Crystal record: MoGa2Al (I4/mmm)

This crystal was derived from TaGa2Al (I4/mmm) by replacing Ta by Mo.

r2SCAN: meta-GGA DFT (our DFT code), gave the structure
HSE06: hybrid DFT (our DFT code), relaxed for itself

Computing times, on virtual CPUs of a shared Intel Xeon server
Method | k-points | One run
r2SCAN (our DFT code) | 11×11×11 | 59 s on 1 CPU
TM (VASP) | 11×11×11 | not given
r2SCAN+SOC (our DFT code) | 11×11×11 | 54 s on 1 CPU
HSE06 (our DFT code) | 9×9×9 | 32 s on 4 CPUs
PBEsol+DMFT (w2dynamics) | 16×16×16 | not given
One run is the wall time to compute the 4-atom cell from scratch, at fixed geometry with those k-points, plus any analysis of its bands, orbitals and charges, which differs between methods. DMFT's k-points and times are for primitive cells, which can have fewer atoms, and one run covers its bands and all the iterations of its loop.

A machine-learned potential finds that this structure, once disturbed, distorts and gains at least 12 meV per atom. The plasma energy is the unscreened one, from the bands' slopes on the Fermi surface, which was sampled on a fine grid of its own, and not on the k-mesh. It is not the plasmon's energy, which is shifted by transitions between bands. Among metals that have been measured, Drude fits to optical data mostly come within 10% of such values for simple and noble metals. They are up to about 40% lower for transition metals and their compounds, and lower still for strongly correlated ones. The mean over directions is a root mean square. The product ρλ of resistivity and mean free path follows from the Fermi surface alone, which was sampled on a fine grid of its own, and not on the k-mesh. It assumes one mean free path λ for all electrons, and gives neither ρ nor λ by itself. The smaller it is, the less resistivity a thin film's or wire's surfaces add. As a guide to real films it is rough: among metals that have been measured, fits to resistivity against thickness match it for some, and are larger for most, at times tenfold. The mean over directions is a harmonic one, and can be far from the value in any one direction: here the values in the basal plane and along c differ by a factor of up to 1.7. HSE06 tends to make a metal's bands too wide and its moments too large, so a GGA is often nearer to measurement.

data_MoGa2Al
_symmetry_space_group_name_H-M 'I4/mmm'
_symmetry_Int_Tables_number 139
_cell_length_a 3.742
_cell_length_b 3.742
_cell_length_c 8.447
_cell_angle_alpha 90
_cell_angle_beta 90
_cell_angle_gamma 90
loop_
_atom_site_label
_atom_site_fract_x
_atom_site_fract_y
_atom_site_fract_z
Al1 0 0 0.5
Ga1 0 0.5 0.25
Mo1 0 0 0

At 0 K, HSE06 finds it unstable against strain.

Property | r2SCAN | HSE06
Formation energy (eV/atom) | −0.132 | −0.146
Volume per atom (Å³) | 14.78 | 14.77
Drude plasma energy (mean over directions), in eV | 4.55 | n/a
Resistivity times mean free path, ρλ (mean over directions), in 10⁻¹⁶ Ω m² | 10.3 | n/a

It has no band gap in r2SCAN, and the states at the Fermi level are mainly Mo d. It has none in HSE06 either. Dynamical mean-field theory (PBEsol+DMFT in w2dynamics; U = 3.2 eV and J = 0.53 eV on Mo d) describes the paramagnet at 600 K. Such results depend on U and J. The paramagnet is a Fermi liquid. It has a mass enhancement of 1.3 and no large unscreened d moment.